Relaxed structures: Y2Si2O7

In Y2Si2O7, one Si atom in 6 was replaced by B, V or Fe. All runs used one cell of 33 atoms, in which the atoms and the lattice relaxed.

Y2Si2O7 (C2/m), relaxed in r2SCAN+rVV10:
{"group": "C2/m", "cell": {"a": 6.878, "b": 8.956, "c": 4.719, "beta": 101.69}, "sites": [["O", "2c", 0, 0, 0.5], ["O", "4i", 0.1199, 0.5, 0.2843], ["O", "8j", 0.2367, 0.1495, 0.2234], ["Si", "4i", 0.2186, 0, 0.4138], ["Y", "4g", 0, 0.3057, 0]]}

B substituting for Si in Y2Si2O7 (C2/m), 1 in 6, spin-polarized, relaxed in HSE06:
33
Lattice="-5.8579 0 -4.6114 -4.3451 -4.4944 4.5992 -4.3451 4.4944 4.5992" pbc="T T T"
B -4.856 0 -2.916
O -6.202 0 -2.309
Si -7.791 0 -1.922
O -4.082 0 -1.527
O -8.146 -1.329 -1.032
O -8.146 1.329 -1.032
Y -6.846 -2.778 0.042
Y -10.175 -1.757 0.014
Y -10.175 1.757 0.014
Y -6.846 2.778 0.042
O -8.883 -3.276 0.974
O -5.396 -1.331 1.016
O -5.396 1.331 1.016
O -8.883 3.276 0.974
O -9.654 0 1.315
O -2.782 0 1.294
Si -5.694 0 1.912
O -7.273 0 2.31
Si -8.852 0 2.722
O -11.652 0 3.274
O -4.871 0 3.298
O -5.774 -3.153 3.586
O -9.142 -1.333 3.606
O -9.142 1.333 3.606
O -5.774 3.153 3.586
Y -7.75 -2.727 4.615
Y -7.75 2.727 4.615
O -6.365 -1.338 5.622
O -6.365 1.338 5.622
O -10.619 0 5.959
Si -6.635 0 6.509
O -8.207 0 6.937
Si -9.777 0 7.331

B substituting for Si in Y2Si2O7 (C2/m), 1 in 6, spin-polarized, relaxed in PBEsol:
33
Lattice="-5.8316 0 -4.583 -4.3511 -4.487 4.6036 -4.3511 4.487 4.6036" pbc="T T T"
B -4.769 0 -2.826
O -6.21 0 -2.321
Si -7.807 0 -1.87
O -4.092 0 -1.479
O -8.141 -1.338 -0.985
O -8.141 1.338 -0.985
Y -6.83 -2.776 0.07
Y -10.163 -1.77 0.06
Y -10.163 1.77 0.06
Y -6.83 2.776 0.07
O -8.839 -3.263 1.031
O -5.381 -1.339 1.031
O -5.381 1.339 1.031
O -8.839 3.263 1.031
O -9.657 0 1.324
O -2.785 0 1.29
Si -5.68 0 1.931
O -7.265 0 2.343
Si -8.858 0 2.74
O -11.613 0 3.302
O -4.838 0 3.316
O -5.778 -3.139 3.594
O -9.158 -1.343 3.618
O -9.158 1.343 3.618
O -5.778 3.139 3.594
Y -7.77 -2.74 4.573
Y -7.77 2.74 4.573
O -6.376 -1.35 5.609
O -6.376 1.35 5.609
O -10.591 0 5.947
Si -6.632 0 6.5
O -8.196 0 6.978
Si -9.778 0 7.343

B substituting for Si in Y2Si2O7 (C2/m), 1 in 6, spin-polarized, relaxed in r2SCAN:
33
Lattice="-5.8671 0 -4.5995 -4.3598 -4.4977 4.5974 -4.3598 4.4977 4.5974" pbc="T T T"
B -4.831 0 -2.877
O -6.223 0 -2.31
Si -7.819 0 -1.905
O -4.109 0 -1.507
O -8.17 -1.331 -1.021
O -8.17 1.331 -1.021
Y -6.86 -2.777 0.049
Y -10.203 -1.768 0.03
Y -10.203 1.768 0.03
Y -6.86 2.777 0.049
O -8.89 -3.277 0.997
O -5.406 -1.332 1.025
O -5.406 1.332 1.025
O -8.89 3.277 0.997
O -9.675 0 1.315
O -2.782 0 1.29
Si -5.709 0 1.921
O -7.29 0 2.321
Si -8.875 0 2.722
O -11.682 0 3.279
O -4.879 0 3.303
O -5.793 -3.155 3.58
O -9.176 -1.335 3.601
O -9.176 1.335 3.601
O -5.793 3.155 3.58
Y -7.781 -2.733 4.595
Y -7.781 2.733 4.595
O -6.389 -1.34 5.617
O -6.389 1.34 5.617
O -10.637 0 5.948
Si -6.661 0 6.504
O -8.231 0 6.945
Si -9.805 0 7.326

B substituting for Si in Y2Si2O7 (C2/m), 1 in 6, spin-polarized, relaxed in r2SCAN+rVV10:
33
Lattice="-5.8665 0 -4.59 -4.352 -4.4823 4.5786 -4.352 4.4823 4.5786" pbc="T T T"
B -4.826 0 -2.864
O -6.22 0 -2.306
Si -7.818 0 -1.91
O -4.105 0 -1.497
O -8.172 -1.331 -1.029
O -8.172 1.331 -1.029
Y -6.855 -2.761 0.044
Y -10.195 -1.768 0.02
Y -10.195 1.768 0.02
Y -6.855 2.761 0.044
O -8.876 -3.263 0.993
O -5.397 -1.331 1.02
O -5.397 1.331 1.02
O -8.876 3.263 0.993
O -9.667 0 1.295
O -2.779 0 1.276
Si -5.7 0 1.914
O -7.283 0 2.309
Si -8.87 0 2.701
O -11.667 0 3.263
O -4.871 0 3.294
O -5.788 -3.139 3.558
O -9.172 -1.335 3.577
O -9.172 1.335 3.577
O -5.788 3.139 3.558
Y -7.771 -2.719 4.571
Y -7.771 2.719 4.571
O -6.374 -1.34 5.595
O -6.374 1.34 5.595
O -10.622 0 5.913
Si -6.645 0 6.48
O -8.216 0 6.917
Si -9.792 0 7.289

V substituting for Si in Y2Si2O7 (C2/m), 1 in 6, spin-polarized, relaxed in HSE06:
33
Lattice="-5.8858 0 -4.6862 -4.4019 -4.5126 4.7203 -4.4019 4.5126 4.7203" pbc="T T T"
V -4.642 0 -2.748
O -6.378 0 -2.275
Si -7.957 0 -1.902
O -3.91 0 -1.175
O -8.277 -1.34 -1.03
O -8.277 1.34 -1.03
Y -6.848 -2.748 -0.033
Y -6.848 2.748 -0.033
O -8.842 -3.064 0.967
O -8.842 3.064 0.967
O -5.467 -1.342 1.059
O -5.467 1.342 1.059
O -9.757 0 1.398
O -2.882 0 1.38
Si -5.772 0 1.943
O -7.348 0 2.349
Si -8.917 0 2.789
O -11.85 0 3.398
O -4.962 0 3.351
O -5.798 -3.172 3.689
O -9.205 -1.335 3.695
O -9.205 1.335 3.695
O -5.798 3.172 3.689
Y -4.413 -1.714 4.702
Y -4.413 1.714 4.702
Y -7.818 -2.754 4.807
Y -7.818 2.754 4.807
O -6.429 -1.333 5.792
O -6.429 1.333 5.792
O -10.847 0 6.141
Si -6.764 0 6.674
O -8.373 0 7.004
Si -9.939 0 7.509

V substituting for Si in Y2Si2O7 (C2/m), 1 in 6, spin-polarized, relaxed in PBEsol:
33
Lattice="-5.8761 0 -4.695 -4.3841 -4.4968 4.7158 -4.3841 4.4968 4.7158" pbc="T T T"
V -4.596 0 -2.752
O -6.347 0 -2.298
Si -7.935 0 -1.922
O -3.89 0 -1.161
O -8.258 -1.346 -1.042
O -8.258 1.346 -1.042
Y -6.831 -2.729 -0.043
Y -6.831 2.729 -0.043
O -8.81 -3.038 0.956
O -8.81 3.038 0.956
O -5.44 -1.351 1.052
O -5.44 1.351 1.052
O -9.744 0 1.377
O -2.881 0 1.366
Si -5.74 0 1.939
O -7.325 0 2.34
Si -8.901 0 2.776
O -11.813 0 3.399
O -4.928 0 3.356
O -5.791 -3.147 3.683
O -9.186 -1.341 3.689
O -9.186 1.341 3.689
O -5.791 3.147 3.683
Y -4.396 -1.715 4.7
Y -4.396 1.715 4.7
Y -7.792 -2.735 4.799
Y -7.792 2.735 4.799
O -6.391 -1.341 5.787
O -6.391 1.341 5.787
O -10.854 0 6.129
Si -6.73 0 6.67
O -8.355 0 6.972
Si -9.924 0 7.495

V substituting for Si in Y2Si2O7 (C2/m), 1 in 6, spin-polarized, relaxed in r2SCAN:
33
Lattice="-5.9105 0 -4.6962 -4.4073 -4.508 4.7139 -4.4073 4.508 4.7139" pbc="T T T"
V -4.645 0 -2.748
O -6.398 0 -2.282
Si -7.982 0 -1.922
O -3.924 0 -1.165
O -8.31 -1.34 -1.051
O -8.31 1.34 -1.051
Y -6.867 -2.735 -0.049
Y -6.867 2.735 -0.049
O -8.859 -3.051 0.957
O -8.859 3.051 0.957
O -5.476 -1.343 1.057
O -5.476 1.343 1.057
O -9.782 0 1.379
O -2.882 0 1.37
Si -5.785 0 1.939
O -7.367 0 2.333
Si -8.938 0 2.768
O -4.977 0 3.348
O -11.89 0 3.388
O -5.816 -3.167 3.673
O -9.228 -1.334 3.676
O -9.228 1.334 3.676
O -5.816 3.167 3.673
Y -4.42 -1.72 4.696
Y -4.42 1.72 4.696
Y -7.833 -2.74 4.799
Y -7.833 2.74 4.799
O -6.431 -1.333 5.792
O -6.431 1.333 5.792
O -10.877 0 6.123
Si -6.775 0 6.671
O -8.392 0 6.98
Si -9.961 0 7.486

V substituting for Si in Y2Si2O7 (C2/m), 1 in 6, spin-polarized, relaxed in r2SCAN+rVV10:
33
Lattice="-5.9101 0 -4.6936 -4.3946 -4.4886 4.6957 -4.3946 4.4886 4.6957" pbc="T T T"
V -4.629 0 -2.742
O -6.388 0 -2.288
Si -7.973 0 -1.937
O -3.921 0 -1.158
O -8.306 -1.339 -1.069
O -8.306 1.339 -1.069
Y -6.858 -2.714 -0.061
Y -6.858 2.714 -0.061
O -8.841 -3.028 0.95
O -8.841 3.028 0.95
O -5.461 -1.343 1.051
O -5.461 1.343 1.051
O -9.77 0 1.356
O -2.874 0 1.355
Si -5.771 0 1.931
O -7.354 0 2.313
Si -8.926 0 2.742
O -4.966 0 3.339
O -11.876 0 3.37
O -5.809 -3.148 3.65
O -9.216 -1.333 3.65
O -9.216 1.333 3.65
O -5.809 3.148 3.65
Y -4.408 -1.72 4.679
Y -4.408 1.72 4.679
Y -7.816 -2.719 4.778
Y -7.816 2.719 4.778
O -6.406 -1.333 5.775
O -6.406 1.333 5.775
O -10.868 0 6.089
Si -6.754 0 6.649
O -8.376 0 6.937
Si -9.945 0 7.446

Fe substituting for Si in Y2Si2O7 (C2/m), 1 in 6, spin-polarized, relaxed in HSE06:
33
Lattice="-5.9362 0 -4.671 -4.445 -4.4806 4.712 -4.445 4.4806 4.712" pbc="T T T"
Fe -4.782 0 -2.734
O -6.477 0 -2.103
Si -8.074 0 -1.836
O -3.89 0 -1.19
O -8.401 -1.35 -0.978
O -8.401 1.35 -0.978
Y -6.884 -2.737 -0.036
Y -6.884 2.737 -0.036
O -8.936 -3.127 0.948
O -8.936 3.127 0.948
O -5.513 -1.339 1.06
O -5.513 1.339 1.06
O -9.843 0 1.384
O -2.906 0 1.406
Si -5.835 0 1.938
O -7.422 0 2.324
Si -8.995 0 2.769
O -11.916 0 3.382
O -5.036 0 3.355
O -5.845 -3.146 3.668
O -9.286 -1.339 3.664
O -9.286 1.339 3.664
O -5.845 3.146 3.668
Y -4.481 -1.715 4.689
Y -4.481 1.715 4.689
Y -7.894 -2.755 4.777
Y -7.894 2.755 4.777
O -6.493 -1.332 5.778
O -6.493 1.332 5.778
O -10.823 0 6.069
Si -6.819 0 6.664
O -8.41 0 7.053
Si -10.002 0 7.479

Fe substituting for Si in Y2Si2O7 (C2/m), 1 in 6, spin-polarized, relaxed in PBEsol:
33
Lattice="-5.9307 0 -4.6711 -4.4338 -4.4637 4.7031 -4.4338 4.4637 4.7031" pbc="T T T"
Fe -4.776 0 -2.739
O -6.461 0 -2.086
Si -8.078 0 -1.844
O -3.874 0 -1.197
O -8.398 -1.361 -0.988
O -8.398 1.361 -0.988
Y -6.876 -2.72 -0.036
Y -6.876 2.72 -0.036
O -8.914 -3.106 0.934
O -8.914 3.106 0.934
O -5.487 -1.346 1.053
O -5.487 1.346 1.053
O -9.838 0 1.362
O -2.904 0 1.386
Si -5.809 0 1.936
O -7.405 0 2.317
Si -8.989 0 2.756
O -11.877 0 3.38
O -5.003 0 3.359
O -5.851 -3.12 3.658
O -9.281 -1.346 3.654
O -9.281 1.346 3.654
O -5.851 3.12 3.658
Y -4.469 -1.722 4.688
Y -4.469 1.722 4.688
Y -7.879 -2.735 4.757
Y -7.879 2.735 4.757
O -6.468 -1.34 5.766
O -6.468 1.34 5.766
O -10.807 0 6.037
Si -6.793 0 6.656
O -8.39 0 7.047
Si -9.993 0 7.459

Fe substituting for Si in Y2Si2O7 (C2/m), 1 in 6, spin-polarized, relaxed in r2SCAN:
33
Lattice="-5.9608 0 -4.6768 -4.4513 -4.4761 4.7024 -4.4513 4.4761 4.7024" pbc="T T T"
Fe -4.8 0 -2.738
O -6.496 0 -2.09
Si -8.104 0 -1.852
O -3.905 0 -1.193
O -8.436 -1.352 -1
O -8.436 1.352 -1
Y -6.905 -2.724 -0.047
Y -6.905 2.724 -0.047
O -8.954 -3.114 0.938
O -8.954 3.114 0.938
O -5.518 -1.339 1.058
O -5.518 1.339 1.058
O -9.869 0 1.363
O -2.899 0 1.392
Si -5.848 0 1.934
O -7.44 0 2.306
Si -9.017 0 2.746
O -11.95 0 3.369
O -5.05 0 3.351
O -5.867 -3.14 3.649
O -9.312 -1.339 3.641
O -9.312 1.339 3.641
O -5.867 3.14 3.649
Y -4.489 -1.724 4.683
Y -4.489 1.724 4.683
Y -7.91 -2.742 4.761
Y -7.91 2.742 4.761
O -6.499 -1.333 5.774
O -6.499 1.333 5.774
O -10.843 0 6.041
Si -6.83 0 6.659
O -8.426 0 7.038
Si -10.024 0 7.452

Fe substituting for Si in Y2Si2O7 (C2/m), 1 in 6, spin-polarized, relaxed in r2SCAN+rVV10:
33
Lattice="-5.9632 0 -4.6747 -4.4403 -4.4537 4.684 -4.4403 4.4537 4.684" pbc="T T T"
Fe -4.796 0 -2.73
O -6.492 0 -2.077
Si -8.103 0 -1.864
O -3.9 0 -1.192
O -8.44 -1.353 -1.018
O -8.44 1.353 -1.018
Y -6.9 -2.7 -0.06
Y -6.9 2.7 -0.06
O -8.942 -3.094 0.928
O -8.942 3.094 0.928
O -5.503 -1.339 1.052
O -5.503 1.339 1.052
O -9.861 0 1.338
O -2.888 0 1.376
Si -5.835 0 1.925
O -7.431 0 2.281
Si -9.009 0 2.717
O -5.043 0 3.342
O -11.936 0 3.35
O -5.865 -3.118 3.624
O -9.303 -1.338 3.612
O -9.303 1.338 3.612
O -5.865 3.118 3.624
Y -7.896 -2.719 4.737
Y -4.479 -1.724 4.666
Y -4.479 1.724 4.666
Y -7.896 2.719 4.737
O -6.478 -1.332 5.757
O -6.478 1.332 5.757
O -10.826 0 6
Si -6.811 0 6.639
O -8.41 0 7.006
Si -10.011 0 7.41
